Relaxed structures: Y2RhPt5

One point defect at a time was put into Y2RhPt5: Rh vacancy; Pt-on-Rh antisite; H interstitial. The perfect cell has 32 atoms. Its lattice was held, and the atoms relaxed.

Y2RhPt5 (Pbam), relaxed in r2SCAN:
{"group": "Pbam", "cell": {"a": 5.79, "b": 11.587, "c": 4.058}, "sites": [["Pt", "2d", 0, 0.5, 0.5], ["Pt", "4g", 0.248, 0.3759, 0], ["Pt", "4h", 0.0036, 0.7506, 0.5], ["Rh", "2b", 0, 0, 0.5], ["Y", "4g", 0.2447, 0.1236, 0]]}

Y2RhPt5 (Pbam), relaxed in PBEsol:
{"group": "Pbam", "cell": {"a": 5.744, "b": 11.495, "c": 4.022}, "sites": [["Pt", "2d", 0, 0.5, 0.5], ["Pt", "4g", 0.2471, 0.3757, 0], ["Pt", "4h", 0.0046, 0.7507, 0.5], ["Rh", "2b", 0, 0, 0.5], ["Y", "4g", 0.2441, 0.1235, 0]]}

A neutral Rh vacancy in Y2RhPt5 (Pbam), 32-atom cell, relaxed in r2SCAN:
{"group": "C2/m", "cell": {"a": 11.58, "b": 8.116, "c": 11.587, "beta": 90.0}, "sites": [["Pt", "2c", 0, 0, 0.5], ["Pt", "2d", 0, 0.5, 0.5], ["Pt", "4i", 0.005, 0.5, 0.7541], ["Pt", "4i", 0.0107, 0, 0.7505], ["Pt", "4i", 0.2402, 0.5, 0.2477], ["Pt", "4i", 0.242, 0, 0.2506], ["Pt", "4i", 0.2451, 0.5, 0.0042], ["Pt", "8j", 0.1201, 0.2492, 0.3737], ["Pt", "8j", 0.1348, 0.249, 0.8726], ["Rh", "2b", 0, 0.5, 0], ["Rh", "4i", 0.2498, 0.5, 0.4991], ["Y", "8j", 0.1133, 0.2399, 0.1186], ["Y", "8j", 0.131, 0.251, 0.6223]]}

A neutral Rh vacancy in Y2RhPt5 (Pbam), 32-atom cell, relaxed in PBEsol:
{"group": "C2/m", "cell": {"a": 11.488, "b": 8.044, "c": 11.495, "beta": 90.0}, "sites": [["Pt", "2c", 0, 0, 0.5], ["Pt", "2d", 0, 0.5, 0.5], ["Pt", "4i", 0.0052, 0.5, 0.7539], ["Pt", "4i", 0.011, 0, 0.7498], ["Pt", "4i", 0.24, 0.5, 0.2477], ["Pt", "4i", 0.2418, 0, 0.2506], ["Pt", "4i", 0.2446, 0.5, 0.0044], ["Pt", "8j", 0.1201, 0.2494, 0.3734], ["Pt", "8j", 0.1352, 0.2493, 0.872], ["Rh", "2b", 0, 0.5, 0], ["Rh", "4i", 0.2499, 0.5, 0.499], ["Y", "8j", 0.1129, 0.2393, 0.1181], ["Y", "8j", 0.1311, 0.251, 0.6221]]}

A neutral Pt-on-Rh antisite in Y2RhPt5 (Pbam), 32-atom cell, relaxed in r2SCAN:
{"group": "C2/m", "cell": {"a": 11.58, "b": 8.116, "c": 11.587, "beta": 90.0}, "sites": [["Pt", "2a", 0, 0, 0], ["Pt", "2c", 0, 0, 0.5], ["Pt", "2d", 0, 0.5, 0.5], ["Pt", "4i", 0.0013, 0.5, 0.7502], ["Pt", "4i", 0.0016, 0, 0.7494], ["Pt", "4i", 0.2489, 0, 0.2506], ["Pt", "4i", 0.2489, 0.5, 0.2514], ["Pt", "4i", 0.2493, 0.5, 0.0003], ["Pt", "8j", 0.1246, 0.2499, 0.3761], ["Pt", "8j", 0.1259, 0.2505, 0.8753], ["Rh", "2b", 0, 0.5, 0], ["Rh", "4i", 0.2499, 0, 0.5001], ["Y", "8j", 0.1234, 0.2516, 0.1245], ["Y", "8j", 0.1273, 0.2503, 0.6234]]}

A neutral Pt-on-Rh antisite in Y2RhPt5 (Pbam), 32-atom cell, relaxed in PBEsol:
{"group": "C2/m", "cell": {"a": 11.488, "b": 8.044, "c": 11.495, "beta": 90.0}, "sites": [["Pt", "2a", 0, 0, 0], ["Pt", "2c", 0, 0, 0.5], ["Pt", "2d", 0, 0.5, 0.5], ["Pt", "4i", 0.0017, 0.5, 0.7502], ["Pt", "4i", 0.0018, 0, 0.7496], ["Pt", "4i", 0.2484, 0, 0.2506], ["Pt", "4i", 0.2487, 0.5, 0.2513], ["Pt", "4i", 0.2495, 0.5, 0.0002], ["Pt", "8j", 0.1242, 0.2501, 0.3759], ["Pt", "8j", 0.1262, 0.2505, 0.8751], ["Rh", "2b", 0, 0.5, 0], ["Rh", "4i", 0.2499, 0, 0.5], ["Y", "8j", 0.1232, 0.2517, 0.1244], ["Y", "8j", 0.1275, 0.2502, 0.6233]]}

A neutral H interstitial in Y2RhPt5 (Pbam), 32-atom cell, relaxed in r2SCAN:
33
Lattice="-5.7899 0 -4.0582 5.7899 0 -4.0582 0 -11.5868 0" pbc="T T T"
Pt -2.893 -11.572 -6.087
Rh 0.009 -11.568 -6.087
Pt -0.009 -8.696 -6.089
Pt 2.881 -8.693 -6.088
Rh 2.867 -5.867 -6.065
Pt 0.015 -5.799 -6.102
Pt -2.875 -2.887 -6.095
Pt 0.028 -2.875 -6.094
Pt 2.888 -2.8 -6.052
Pt -1.381 -4.348 -4.151
Y -4.368 -10.145 -4.063
Pt -1.452 -10.14 -4.062
Y 1.423 -10.144 -4.056
Pt 4.34 -10.138 -4.056
Pt -4.35 -7.23 -4.068
Y -1.471 -7.232 -4.068
Pt 1.44 -7.234 -4.05
Y 4.323 -7.227 -4.053
Y -4.322 -4.352 -4.079
Y 1.493 -4.357 -4.052
Pt 4.364 -4.344 -4.052
Pt -4.333 -1.422 -4.068
Y -1.412 -1.409 -4.069
Pt 1.456 -1.417 -4.047
Y 4.386 -1.408 -4.044
H -2.364 -4.354 -2.672
Pt -2.889 -11.567 -2.029
Rh -0.002 -11.572 -2.033
Pt -0.019 -8.691 -2.031
Pt 2.88 -8.677 -2.029
Pt 0.008 -5.796 -2.033
Rh 2.898 -5.792 -2.04
Pt 0.029 -2.864 -2.033

A neutral H interstitial in Y2RhPt5 (Pbam), 32-atom cell, relaxed in PBEsol:
33
Lattice="-5.7441 0 -4.022 5.7441 0 -4.022 0 -11.4946 0" pbc="T T T"
Pt 0 -5.751 -6.051
Rh -0.001 -11.477 -6.042
Pt -0.025 -8.625 -6.042
Pt 2.844 -8.62 -6.043
Rh 2.834 -5.806 -6.025
Pt 0.022 -2.85 -6.046
Pt 2.866 -2.797 -6.019
Pt -1.389 -4.306 -4.103
Y -4.346 -10.065 -4.034
Pt -1.454 -10.055 -4.034
Y 1.399 -10.065 -4.029
Pt 4.29 -10.055 -4.028
Pt -4.331 -7.175 -4.037
Y -1.472 -7.171 -4.039
Pt 1.413 -7.177 -4.024
Y 4.273 -7.168 -4.025
Y -4.281 -4.318 -4.037
Y 1.471 -4.321 -4.024
Pt 4.328 -4.307 -4.013
Pt -4.301 -1.412 -4.037
Y -1.405 -1.394 -4.04
Pt 1.442 -1.41 -4.023
Y 4.343 -1.395 -4.02
H -2.057 -4.345 -2.431
Pt -2.876 -11.476 -2.02
Rh -0.009 -11.478 -2.022
Pt 2.865 -11.479 -2.02
Pt -0.034 -8.623 -2.021
Pt 2.842 -8.608 -2.02
Pt 0.009 -5.751 -2.017
Rh 2.864 -5.745 -2.026
Pt 2.889 -2.863 -2.025
Pt 0.036 -2.837 -2.018
